Monoclinic Nb2TiO6 from first principles

Nb2TiO6 was built from Ta2SnO6 (Cc) by replacing Ta by Nb, then replacing Sn by Ti.

r2SCAN: meta-GGA DFT (VASP), gave the structure
MACE-MPA-0: machine-learned potential, relaxed for itself

Computing times, on virtual CPUs of a shared Intel Xeon server
Method | k-points | One run
r2SCAN (VASP) | 7×7×6 | not given
MACE-MPA-0 | n/a | under 1 s on 1 CPU
PBEsol+DMFT (w2dynamics) | 8×8×8 | 12 min on 16 CPUs
One run is the wall time to compute the 18-atom cell from scratch, at fixed geometry with those k-points, plus any analysis of its bands, orbitals and charges, which differs between methods. DMFT's k-points and times are for primitive cells, which can have fewer atoms, and one run covers its bands and all the iterations of its loop.

An atom moved by 0.9 Å as the cell relaxed, so its bonds may not be those that it was built with. The cell's proportions changed by 33% as it relaxed.

The crystal is monoclinic (C2/c). Its primitive cell in POSCAR format:
Nb2TiO6
1.0
7.6761 -2.53 -1.0899
7.6761 2.53 -1.0899
-0.8412 0 5.2109
O Ti Nb
12 2 4
Direct
0.9736 0.1623 0.3617
0.1623 0.9736 0.8617
0.5183 0.6866 0.5559
0.6866 0.5183 0.0559
0.2232 0.2307 0.2175
0.2307 0.2232 0.7175
0.7751 0.7677 0.2598
0.7677 0.7751 0.7598
0.48 0.3118 0.9214
0.3118 0.48 0.4214
0.0247 0.8361 0.1156
0.8361 0.0247 0.6156
0.8312 0.1671 0.9886
0.1671 0.8312 0.4886
0.8675 0.4882 0.4323
0.4882 0.8675 0.9323
0.1308 0.5102 0.045
0.5102 0.1308 0.545

Ti has 6 O at 1.94 to 1.98 Å; Nb has 7 O at 1.97 to 2.19 Å.

At 0 K, MACE-MPA-0 finds no imaginary vibration in a supercell of 36 atoms.

Formation energy (eV/atom): r2SCAN gives −2.950, MACE-MPA-0 gives −2.746
Volume per atom (Å³): r2SCAN gives 10.99, MACE-MPA-0 gives 11.43
Bulk modulus (GPa): MACE-MPA-0 gives 156

It has no band gap in r2SCAN. Dynamical mean-field theory (PBEsol+DMFT in w2dynamics; U = 3.1 eV and J = 0.48 eV on Nb d; a static U of 8 eV on O p) describes the paramagnet at 600 K. Such results depend on U and J, and some true Mott insulators stay metals. The paramagnet is a Fermi liquid. It has a mass enhancement of 1.2 and no large unscreened d moment.